Relaxed structures: MgScNO

In MgScNO, one Sc atom in 8 was replaced by Y, Cd or Hf. All runs used one cell of 32 atoms, in which the atoms and the lattice relaxed.

MgScNO (P4/mmm), relaxed in MS-B86bl (VASP):
{"group": "P4/mmm", "cell": {"a": 3.142, "c": 4.399}, "sites": [["Mg", "1a", 0, 0, 0], ["N", "1b", 0, 0, 0.5], ["O", "1c", 0.5, 0.5, 0], ["Sc", "1d", 0.5, 0.5, 0.5]]}

MgScNO (P4/mmm), relaxed in SCAN0 (VASP):
{"group": "P4/mmm", "cell": {"a": 3.102, "c": 4.338}, "sites": [["Mg", "1a", 0, 0, 0], ["N", "1b", 0, 0, 0.5], ["O", "1c", 0.5, 0.5, 0], ["Sc", "1d", 0.5, 0.5, 0.5]]}

Y substituting for Sc in MgScNO (P4/mmm), 1 in 8, relaxed in r2SCAN (VASP):
{"group": "I4/mmm", "cell": {"a": 8.898, "c": 8.777}, "sites": [["Mg", "16n", 0, 0.2529, 0.2512], ["N", "8i", 0, 0.2574, 0], ["N", "8j", 0, 0.2496, 0.5], ["O", "4d", 0, 0.5, 0.25], ["O", "4e", 0, 0, 0.2567], ["O", "8f", 0.25, 0.25, 0.25], ["Sc", "2b", 0, 0, 0.5], ["Sc", "4c", 0, 0.5, 0], ["Sc", "8h", 0.2476, 0.2476, 0.5], ["Y", "2a", 0, 0, 0]]}

Y substituting for Sc in MgScNO (P4/mmm), 1 in 8, relaxed in PBEsol (VASP):
{"group": "I4/mmm", "cell": {"a": 8.859, "c": 8.753}, "sites": [["Mg", "16n", 0, 0.2527, 0.251], ["N", "8i", 0, 0.2575, 0], ["N", "8j", 0, 0.2496, 0.5], ["O", "4d", 0, 0.5, 0.25], ["O", "4e", 0, 0, 0.2566], ["O", "8f", 0.25, 0.25, 0.25], ["Sc", "2b", 0, 0, 0.5], ["Sc", "4c", 0, 0.5, 0], ["Sc", "8h", 0.2476, 0.2476, 0.5], ["Y", "2a", 0, 0, 0]]}

Y substituting for Sc in MgScNO (P4/mmm), 1 in 8, relaxed in MS-B86bl (VASP):
{"group": "I4/mmm", "cell": {"a": 8.972, "c": 8.835}, "sites": [["Mg", "16n", 0, 0.2527, 0.2511], ["N", "8i", 0, 0.257, 0], ["N", "8j", 0, 0.2496, 0.5], ["O", "4d", 0, 0.5, 0.25], ["O", "4e", 0, 0, 0.2565], ["O", "8f", 0.25, 0.25, 0.25], ["Sc", "2b", 0, 0, 0.5], ["Sc", "4c", 0, 0.5, 0], ["Sc", "8h", 0.2478, 0.2478, 0.5], ["Y", "2a", 0, 0, 0]]}

Y substituting for Sc in MgScNO (P4/mmm), 1 in 8, relaxed in SCAN0 (VASP):
{"group": "I4/mmm", "cell": {"a": 8.857, "c": 8.713}, "sites": [["Mg", "16n", 0, 0.2528, 0.2513], ["N", "8i", 0, 0.2572, 0], ["N", "8j", 0, 0.2497, 0.5], ["O", "4d", 0, 0.5, 0.25], ["O", "4e", 0, 0, 0.2568], ["O", "8f", 0.25, 0.25, 0.25], ["Sc", "2b", 0, 0, 0.5], ["Sc", "4c", 0, 0.5, 0], ["Sc", "8h", 0.248, 0.248, 0.5], ["Y", "2a", 0, 0, 0]]}

Y substituting for Sc in MgScNO (P4/mmm), 1 in 8, relaxed in HSE06 (VASP):
{"group": "I4/mmm", "cell": {"a": 8.886, "c": 8.754}, "sites": [["Mg", "16n", 0, 0.2528, 0.251], ["N", "8i", 0, 0.2573, 0], ["N", "8j", 0, 0.2496, 0.5], ["O", "4d", 0, 0.5, 0.25], ["O", "4e", 0, 0, 0.2566], ["O", "8f", 0.25, 0.25, 0.25], ["Sc", "2b", 0, 0, 0.5], ["Sc", "4c", 0, 0.5, 0], ["Sc", "8h", 0.2476, 0.2476, 0.5], ["Y", "2a", 0, 0, 0]]}

Cd substituting for Sc in MgScNO (P4/mmm), 1 in 8, relaxed in r2SCAN (VASP):
{"group": "I4/mmm", "cell": {"a": 8.81, "c": 8.842}, "sites": [["Cd", "2a", 0, 0, 0], ["Mg", "16n", 0, 0.2493, 0.2519], ["N", "8i", 0, 0.2583, 0], ["N", "8j", 0, 0.2509, 0.5], ["O", "4d", 0, 0.5, 0.25], ["O", "4e", 0, 0, 0.2624], ["O", "8f", 0.25, 0.25, 0.25], ["Sc", "2b", 0, 0, 0.5], ["Sc", "4c", 0, 0.5, 0], ["Sc", "8h", 0.2495, 0.2495, 0]]}

Cd substituting for Sc in MgScNO (P4/mmm), 1 in 8, relaxed in PBEsol (VASP):
{"group": "I4/mmm", "cell": {"a": 8.775, "c": 8.821}, "sites": [["Cd", "2a", 0, 0, 0], ["Mg", "16n", 0, 0.2494, 0.2518], ["N", "8i", 0, 0.259, 0], ["N", "8j", 0, 0.2507, 0.5], ["O", "4d", 0, 0.5, 0.25], ["O", "4e", 0, 0, 0.2629], ["O", "8f", 0.25, 0.25, 0.25], ["Sc", "2b", 0, 0, 0.5], ["Sc", "4c", 0, 0.5, 0], ["Sc", "8h", 0.2494, 0.2494, 0]]}

Cd substituting for Sc in MgScNO (P4/mmm), 1 in 8, relaxed in MS-B86bl (VASP):
{"group": "I4/mmm", "cell": {"a": 8.885, "c": 8.904}, "sites": [["Cd", "2a", 0, 0, 0], ["Mg", "16n", 0, 0.2491, 0.2519], ["N", "8i", 0, 0.2582, 0], ["N", "8j", 0, 0.251, 0.5], ["O", "4d", 0, 0.5, 0.25], ["O", "4e", 0, 0, 0.2629], ["O", "8f", 0.25, 0.25, 0.25], ["Sc", "2b", 0, 0, 0.5], ["Sc", "4c", 0, 0.5, 0], ["Sc", "8h", 0.2493, 0.2493, 0]]}

Cd substituting for Sc in MgScNO (P4/mmm), 1 in 8, relaxed in HSE06 (VASP):
{"group": "I4/mmm", "cell": {"a": 8.799, "c": 8.825}, "sites": [["Cd", "2a", 0, 0, 0], ["Mg", "16n", 0, 0.2492, 0.252], ["N", "8i", 0, 0.2583, 0], ["N", "8j", 0, 0.2511, 0.5], ["O", "4d", 0, 0.5, 0.25], ["O", "4e", 0, 0, 0.2629], ["O", "8f", 0.25, 0.25, 0.25], ["Sc", "2b", 0, 0, 0.5], ["Sc", "4c", 0, 0.5, 0], ["Sc", "8h", 0.2495, 0.2495, 0]]}

Hf substituting for Sc in MgScNO (P4/mmm), 1 in 8, relaxed in r2SCAN (VASP):
{"group": "I4/mmm", "cell": {"a": 8.824, "c": 8.735}, "sites": [["Hf", "2a", 0, 0, 0], ["Mg", "16n", 0, 0.2522, 0.2514], ["N", "8i", 0, 0.2471, 0], ["N", "8j", 0, 0.2497, 0.5], ["O", "4d", 0, 0.5, 0.25], ["O", "4e", 0, 0, 0.2456], ["O", "8f", 0.25, 0.25, 0.25], ["Sc", "2b", 0, 0, 0.5], ["Sc", "4c", 0, 0.5, 0], ["Sc", "8h", 0.2486, 0.2486, 0.5]]}

Hf substituting for Sc in MgScNO (P4/mmm), 1 in 8, relaxed in PBEsol (VASP):
{"group": "I4/mmm", "cell": {"a": 8.788, "c": 8.712}, "sites": [["Hf", "2a", 0, 0, 0], ["Mg", "16n", 0, 0.2523, 0.2514], ["N", "8i", 0, 0.2476, 0], ["N", "8j", 0, 0.2497, 0.5], ["O", "4d", 0, 0.5, 0.25], ["O", "4e", 0, 0, 0.246], ["O", "8f", 0.25, 0.25, 0.25], ["Sc", "2b", 0, 0, 0.5], ["Sc", "4c", 0, 0.5, 0], ["Sc", "8h", 0.2486, 0.2486, 0.5]]}

Hf substituting for Sc in MgScNO (P4/mmm), 1 in 8, relaxed in MS-B86bl (VASP):
{"group": "I4/mmm", "cell": {"a": 8.894, "c": 8.793}, "sites": [["Hf", "2a", 0, 0, 0], ["Mg", "16n", 0, 0.252, 0.2513], ["N", "8i", 0, 0.2468, 0], ["N", "8j", 0, 0.2497, 0.5], ["O", "4d", 0, 0.5, 0.25], ["O", "4e", 0, 0, 0.2453], ["O", "8f", 0.25, 0.25, 0.25], ["Sc", "2b", 0, 0, 0.5], ["Sc", "4c", 0, 0.5, 0], ["Sc", "8h", 0.2489, 0.2489, 0.5]]}

Hf substituting for Sc in MgScNO (P4/mmm), 1 in 8, relaxed in HSE06 (VASP):
{"group": "I4/mmm", "cell": {"a": 8.81, "c": 8.718}, "sites": [["Hf", "2a", 0, 0, 0], ["Mg", "16n", 0, 0.2522, 0.2514], ["N", "8i", 0, 0.2473, 0], ["N", "8j", 0, 0.2497, 0.5], ["O", "4d", 0, 0.5, 0.25], ["O", "4e", 0, 0, 0.2457], ["O", "8f", 0.25, 0.25, 0.25], ["Sc", "2b", 0, 0, 0.5], ["Sc", "4c", 0, 0.5, 0], ["Sc", "8h", 0.2486, 0.2486, 0.5]]}
